Relaxed structures: PdAu2Sn3

The amount of Ga in PdAu2Sn3 was varied, by putting it in place of one Sn atom in cells of 24 and 12 atoms. In each cell the atoms and the lattice relaxed.

PdAu2Sn3 (R-3c), relaxed in HSE06:
{"group": "R-3c", "cell": {"a": 7.334, "c": 16.824}, "sites": [["Au", "12c", 0, 0, 0.1678], ["Pd", "6b", 0, 0, 0], ["Sn", "18e", 0, 0.3441, 0.25]]}

PdAu2Sn3 (R-3c), relaxed in HISS:
{"group": "R-3c", "cell": {"a": 7.304, "c": 16.778}, "sites": [["Au", "12c", 0, 0, 0.1677], ["Pd", "6b", 0, 0, 0], ["Sn", "18e", 0, 0.3437, 0.25]]}

Ga substituting for Sn in PdAu2Sn3 (R-3c), 8.33% Ga, relaxed in r2SCAN:
{"group": "C2", "cell": {"a": 12.597, "b": 7.305, "c": 11.998, "beta": 110.57}, "sites": [["Au", "4c", 0.0383, 0.3862, 0.1216], ["Au", "4c", 0.0426, 0.8755, 0.624], ["Au", "4c", 0.1966, 0.8645, 0.1227], ["Au", "4c", 0.2074, 0.3808, 0.6282], ["Ga", "2a", 0, 0.7158, 0], ["Pd", "4c", 0.122, 0.8713, 0.8762], ["Pd", "4c", 0.1255, 0.3712, 0.3742], ["Sn", "2b", 0, 0.2183, 0.5], ["Sn", "4c", 0.0767, 0.05, 0.2478], ["Sn", "4c", 0.0812, 0.5467, 0.7517], ["Sn", "4c", 0.1706, 0.7033, 0.4951], ["Sn", "4c", 0.1728, 0.2018, 0.0011], ["Sn", "4c", 0.2496, 0.5315, 0.2492]]}

Ga substituting for Sn in PdAu2Sn3 (R-3c), 8.33% Ga, relaxed in PBEsol:
{"group": "C2", "cell": {"a": 12.544, "b": 7.267, "c": 11.891, "beta": 110.64}, "sites": [["Au", "4c", 0.0392, 0.6366, 0.6216], ["Au", "4c", 0.0421, 0.1248, 0.124], ["Au", "4c", 0.1975, 0.1151, 0.6231], ["Au", "4c", 0.2077, 0.63, 0.1282], ["Ga", "2b", 0, 0.9668, 0.5], ["Pd", "4c", 0.1217, 0.1215, 0.3763], ["Pd", "4c", 0.1251, 0.6217, 0.8742], ["Sn", "2a", 0, 0.4679, 0], ["Sn", "4c", 0.0769, 0.3002, 0.7478], ["Sn", "4c", 0.0815, 0.7961, 0.2522], ["Sn", "4c", 0.1709, 0.9533, 0.996], ["Sn", "4c", 0.1726, 0.4523, 0.501], ["Sn", "4c", 0.2497, 0.2812, 0.2503]]}

Ga substituting for Sn in PdAu2Sn3 (R-3c), 16.7% Ga, relaxed in r2SCAN:
12
Lattice="3.6385 2.0844 5.6365 -3.6385 2.0844 5.6365 0 -4.1292 5.6213" pbc="T T T"
Au 0.088 -0.013 2.851
Au 0.088 0.033 5.596
Pd 3.593 2.041 5.629
Sn 1.146 -2.055 7.034
Sn -2.355 0.059 7.037
Sn 1.283 2.045 7.046
Pd -0.046 0.063 8.454
Sn 2.372 -0.056 9.829
Sn -1.267 -1.969 9.876
Ga -1.173 2.094 9.86
Au -0.045 0.182 11.255
Au -0.045 -0.123 14.087

Ga substituting for Sn in PdAu2Sn3 (R-3c), 16.7% Ga, relaxed in PBEsol:
12
Lattice="3.6182 2.0763 5.5812 -3.6182 2.0763 5.5812 0 -4.1167 5.5674" pbc="T T T"
Au 0.087 -0.012 2.822
Au 0.087 0.03 5.542
Pd 3.574 2.026 5.572
Sn 1.131 -2.049 6.966
Sn -2.344 0.054 6.969
Sn 1.274 2.04 6.977
Pd -0.044 0.068 8.374
Sn 2.362 -0.055 9.737
Sn -1.257 -1.967 9.776
Ga -1.16 2.085 9.764
Au -0.046 0.167 11.149
Au -0.046 -0.113 13.946

Ga substituting for Sn in PdAu2Sn3 (R-3c), 16.7% Ga, relaxed in HSE06:
12
Lattice="3.6614 2.0557 5.6478 -3.6614 2.0557 5.6478 0 -4.0899 5.6391" pbc="T T T"
Au 0.068 0.003 2.86
Au 0.068 0.008 5.607
Pd 3.624 2.002 5.638
Sn 1.311 2.008 7.04
Sn 1.173 -2.04 7.053
Sn -2.35 0.058 7.075
Pd -0.037 0.064 8.477
Sn 2.371 -0.077 9.848
Sn -1.29 -1.946 9.906
Ga -1.207 2.061 9.882
Au -0.035 0.171 11.29
Au -0.035 -0.139 14.112

Ga substituting for Sn in PdAu2Sn3 (R-3c), 16.7% Ga, relaxed in HISS:
12
Lattice="3.6537 2.0413 5.6346 -3.6537 2.0413 5.6346 0 -4.0637 5.6268" pbc="T T T"
Au 0.063 0.008 2.852
Au 0.063 0.002 5.596
Sn 1.181 -2.027 7.037
Sn 1.311 1.995 7.016
Sn -2.343 0.056 7.066
Pd -0.034 0.064 8.457
Sn 2.364 -0.078 9.825
Sn -1.29 -1.935 9.885
Ga -1.215 2.046 9.859
Au -0.032 0.172 11.264
Pd -0.034 4.028 11.26
Au -0.032 -0.144 14.081
